Relaxed structures: SrTaNO2

The crystal structure of SrTaNO2 was changed from C2/m to I4/mcm, Pmc21, Pmm2 or Ama2. The composition was held, and the atoms and the lattice relaxed within each structure's symmetry.

SrTaNO2 (C2/m), relaxed in r2SCAN+SOC:
{"group": "C2/m", "cell": {"a": 11.426, "b": 8.018, "c": 5.754, "beta": 90.05}, "sites": [["N", "4i", 0.1181, 0, 0.2339], ["N", "4i", 0.1223, 0.5, 0.7586], ["O", "4e", 0.25, 0.25, 0], ["O", "4h", 0, 0.2499, 0.5], ["O", "4i", 0.1278, 0.5, 0.2639], ["O", "4i", 0.132, 0, 0.7274], ["Sr", "4f", 0.25, 0.25, 0.5], ["Sr", "4g", 0, 0.2518, 0], ["Ta", "2c", 0, 0, 0.5], ["Ta", "2d", 0, 0.5, 0.5], ["Ta", "4i", 0.2493, 0, 0.0233]]}

SrTaNO2 (I4/mcm), unstable to distortion according to a learned potential, relaxed in PBEsol:
{"group": "I4/mcm", "cell": {"a": 5.585, "c": 8.193}, "sites": [["N", "4a", 0, 0, 0.25], ["O", "8h", 0.1981, 0.3019, 0], ["Sr", "4b", 0, 0.5, 0.25], ["Ta", "4c", 0, 0, 0]]}

SrTaNO2 (Pmc21), relaxed in PBEsol:
{"group": "Pmc2_1", "cell": {"a": 3.966, "b": 5.742, "c": 5.742}, "sites": [["N", "2a", 0, 0.4841, 0.7631], ["O", "2a", 0, 0.0243, 0.2141], ["O", "2b", 0.5, 0.2269, 0.4875], ["Sr", "2b", 0.5, 0.2405, 0.0197], ["Ta", "2a", 0, 0.2634, 0.5157]]}

SrTaNO2 (Pmc21), relaxed in r2SCAN+SOC:
{"group": "Pmc2_1", "cell": {"a": 3.971, "b": 5.773, "c": 5.768}, "sites": [["N", "2a", 0, 0.4896, 0.757], ["O", "2a", 0, 0.0147, 0.2214], ["O", "2b", 0.5, 0.2287, 0.4874], ["Sr", "2b", 0.5, 0.2353, 0.0176], ["Ta", "2a", 0, 0.2665, 0.5166]]}

SrTaNO2 (Pmm2), unstable to distortion according to a learned potential, relaxed in PBEsol:
{"group": "Pmm2", "cell": {"a": 3.998, "b": 4.051, "c": 4.031}, "sites": [["N", "1c", 0.5, 0, 0.4794], ["O", "1b", 0, 0.5, 0.4862], ["O", "1d", 0.5, 0.5, 0.9947], ["Sr", "1a", 0, 0, 0.0254], ["Ta", "1d", 0.5, 0.5, 0.5144]]}

SrTaNO2 (Ama2), relaxed in PBEsol:
{"group": "Ama2", "cell": {"a": 8.002, "b": 8.133, "c": 7.936}, "sites": [["N", "4a", 0, 0, 0.7441], ["N", "4b", 0.25, 0.2434, 0.2131], ["O", "4a", 0, 0, 0.2677], ["O", "4b", 0.25, 0.2582, 0.7957], ["O", "8c", 0.0417, 0.2611, 0.5022], ["Sr", "4b", 0.25, 0.0035, 0.9944], ["Sr", "4b", 0.25, 0.0039, 0.4897], ["Ta", "8c", 0.0073, 0.2573, 0.2455]]}
